TiNi2B4 (Immm)

This crystal was derived from TiCo2B4 (Immm) by replacing Co by Ir, then replacing Ir by Ni.

PBEsol: plane-wave DFT (GPAW), gave the structure
MACE-MPA-0: machine-learned potential, relaxed for itself

Computing times, on virtual CPUs of a shared Intel Xeon server
Method | k-points | One run
PBEsol (GPAW) | 11×11×11 | 6 min on 8 CPUs
r2SCAN (VASP) | 11×11×11 | not given
RPA@r2SCAN (VASP) | n/a | not given
MACE-MPA-0 | n/a | under 1 s on 1 CPU
One run is the wall time to compute the 7-atom cell from scratch, at fixed geometry with those k-points, plus any analysis of its bands, orbitals and charges, which differs between methods. The RPA's time for a cell covers about twenty starts of its program, on the primitive cell and several k-meshes, which count as one run.

In a related crystal, the density of states at E_F still moved on a denser k-mesh. The properties listed below are for a state with no moment on Ni. The density of states is a broadened average over interpolated bands, and can be 20% or more from the value at the Fermi level itself.

data_TiNi2B4
_symmetry_space_group_name_H-M 'Immm'
_symmetry_Int_Tables_number 71
_cell_length_a 2.981
_cell_length_b 3.075
_cell_length_c 12.372
_cell_angle_alpha 90
_cell_angle_beta 90
_cell_angle_gamma 90
loop_
_atom_site_label
_atom_site_fract_x
_atom_site_fract_y
_atom_site_fract_z
B1 0 0 0.4297
B2 0 0.5 0.1452
Ti1 0 0 0
Ni1 0.5 0 0.1889

Property | PBEsol | MACE-MPA-0
Formation energy (eV/atom) | −0.616 | −0.569
Volume per atom (Å³) | 8.10 | 8.20
Bulk modulus (GPa) | n/a | 239
Density of states at E_F (states/eV per atom) | 0.36 | n/a

It has no band gap in PBEsol.

At 0 K, MACE-MPA-0 finds no imaginary vibration in a supercell of 28 atoms. The RPA's numerical error is about 5 meV per atom in a crystal with a clear gap and 15 in one without, or at times three times that, so it doesn't resolve smaller differences. Its formation energies count from magnetic elements whose own energies can be 0.1 to 0.2 eV per atom off. In RPA@r2SCAN (VASP), at the PBEsol geometry and so with some strain energy, this crystal's formation energy from the elements is −0.505 eV/atom.